Relaxed structures: Ti2Rh9Zn

One point defect at a time was put into Ti2Rh9Zn: Ti vacancy; Zn vacancy; Rh vacancy (site 3 of 4). The perfect cell has 48 atoms. Its lattice was held, and the atoms relaxed.

A neutral Ti vacancy in Ti2Rh9Zn (P4/mmm), 48-atom cell, relaxed in r2SCAN:
{"group": "I4mm", "cell": {"a": 7.619, "c": 22.924}, "sites": [["Rh", "8c", 0.2471, 0.2471, 0.1674], ["Rh", "8c", 0.2492, 0.2492, 0.0001], ["Rh", "8c", 0.2498, 0.2498, 0.3327], ["Rh", "8d", 0, 0.2441, 0.0852], ["Rh", "8d", 0, 0.2475, 0.249], ["Rh", "8d", 0, 0.2491, 0.5842], ["Rh", "8d", 0, 0.2497, 0.7497], ["Rh", "8d", 0, 0.2504, 0.4164], ["Rh", "8d", 0, 0.2506, 0.916], ["Ti", "2a", 0, 0, 0.3355], ["Ti", "2a", 0, 0, 0.6646], ["Ti", "2a", 0, 0, 0.8353], ["Ti", "4b", 0, 0.5, 0.1642], ["Ti", "4b", 0, 0.5, 0.3326], ["Zn", "2a", 0, 0, 0.4995], ["Zn", "2a", 0, 0, 0.9992], ["Zn", "4b", 0, 0.5, 0.0023]]}

A neutral Ti vacancy in Ti2Rh9Zn (P4/mmm), 48-atom cell, relaxed in PBEsol:
{"group": "I4mm", "cell": {"a": 7.578, "c": 22.806}, "sites": [["Rh", "8c", 0.247, 0.247, 0.1673], ["Rh", "8c", 0.2492, 0.2492, 0.0002], ["Rh", "8c", 0.2497, 0.2497, 0.3327], ["Rh", "8d", 0, 0.2443, 0.0852], ["Rh", "8d", 0, 0.2473, 0.2489], ["Rh", "8d", 0, 0.2492, 0.5841], ["Rh", "8d", 0, 0.2498, 0.7497], ["Rh", "8d", 0, 0.2504, 0.4164], ["Rh", "8d", 0, 0.2505, 0.916], ["Ti", "2a", 0, 0, 0.3352], ["Ti", "2a", 0, 0, 0.6648], ["Ti", "2a", 0, 0, 0.835], ["Ti", "4b", 0, 0.5, 0.1647], ["Ti", "4b", 0, 0.5, 0.3326], ["Zn", "2a", 0, 0, 0.4996], ["Zn", "2a", 0, 0, 0.9994], ["Zn", "4b", 0, 0.5, 0.0021]]}

A neutral Zn vacancy in Ti2Rh9Zn (P4/mmm), 48-atom cell, relaxed in r2SCAN:
{"group": "I4/mmm", "cell": {"a": 7.619, "c": 22.924}, "sites": [["Rh", "8h", 0.2484, 0.2484, 0], ["Rh", "16m", 0.2494, 0.2494, 0.1668], ["Rh", "16n", 0, 0.2471, 0.0821], ["Rh", "16n", 0, 0.2502, 0.2503], ["Rh", "16n", 0, 0.2507, 0.4165], ["Ti", "4e", 0, 0, 0.1653], ["Ti", "4e", 0, 0, 0.3354], ["Ti", "8g", 0, 0.5, 0.1639], ["Zn", "2b", 0, 0, 0.5], ["Zn", "4c", 0, 0.5, 0]]}

A neutral Zn vacancy in Ti2Rh9Zn (P4/mmm), 48-atom cell, relaxed in PBEsol:
{"group": "I4/mmm", "cell": {"a": 7.578, "c": 22.806}, "sites": [["Rh", "8h", 0.2478, 0.2478, 0], ["Rh", "16m", 0.2495, 0.2495, 0.1668], ["Rh", "16n", 0, 0.2467, 0.0821], ["Rh", "16n", 0, 0.2502, 0.2502], ["Rh", "16n", 0, 0.2506, 0.4165], ["Ti", "4e", 0, 0, 0.1655], ["Ti", "4e", 0, 0, 0.3351], ["Ti", "8g", 0, 0.5, 0.1641], ["Zn", "2b", 0, 0, 0.5], ["Zn", "4c", 0, 0.5, 0]]}

A neutral Rh vacancy (site 3 of 4) in Ti2Rh9Zn (P4/mmm), 48-atom cell, relaxed in r2SCAN:
{"group": "I4mm", "cell": {"a": 7.619, "c": 22.924}, "sites": [["Rh", "2a", 0, 0, 0.0833], ["Rh", "2a", 0, 0, 0.2506], ["Rh", "2a", 0, 0, 0.5816], ["Rh", "2a", 0, 0, 0.749], ["Rh", "2a", 0, 0, 0.9171], ["Rh", "4b", 0, 0.5, 0.081], ["Rh", "4b", 0, 0.5, 0.2515], ["Rh", "4b", 0, 0.5, 0.4174], ["Rh", "8d", 0, 0.2452, 0.3349], ["Rh", "8d", 0, 0.2461, 0.4988], ["Rh", "8d", 0, 0.2489, 0.9996], ["Rh", "8d", 0, 0.2493, 0.8346], ["Rh", "8d", 0, 0.2508, 0.6653], ["Rh", "8d", 0, 0.2514, 0.1665], ["Ti", "8c", 0.2479, 0.2479, 0.4149], ["Ti", "8c", 0.2488, 0.2488, 0.0857], ["Zn", "8c", 0.2491, 0.2491, 0.7501]]}

A neutral Rh vacancy (site 3 of 4) in Ti2Rh9Zn (P4/mmm), 48-atom cell, relaxed in PBEsol:
{"group": "I4mm", "cell": {"a": 7.578, "c": 22.806}, "sites": [["Rh", "2a", 0, 0, 0.0833], ["Rh", "2a", 0, 0, 0.2504], ["Rh", "2a", 0, 0, 0.5819], ["Rh", "2a", 0, 0, 0.7492], ["Rh", "2a", 0, 0, 0.9171], ["Rh", "4b", 0, 0.5, 0.0812], ["Rh", "4b", 0, 0.5, 0.2514], ["Rh", "4b", 0, 0.5, 0.4173], ["Rh", "8d", 0, 0.2453, 0.3346], ["Rh", "8d", 0, 0.2463, 0.499], ["Rh", "8d", 0, 0.249, 0.9996], ["Rh", "8d", 0, 0.2494, 0.8346], ["Rh", "8d", 0, 0.2508, 0.6655], ["Rh", "8d", 0, 0.2513, 0.1664], ["Ti", "8c", 0.2475, 0.2475, 0.4152], ["Ti", "8c", 0.2491, 0.2491, 0.0853], ["Zn", "8c", 0.2492, 0.2492, 0.7501]]}
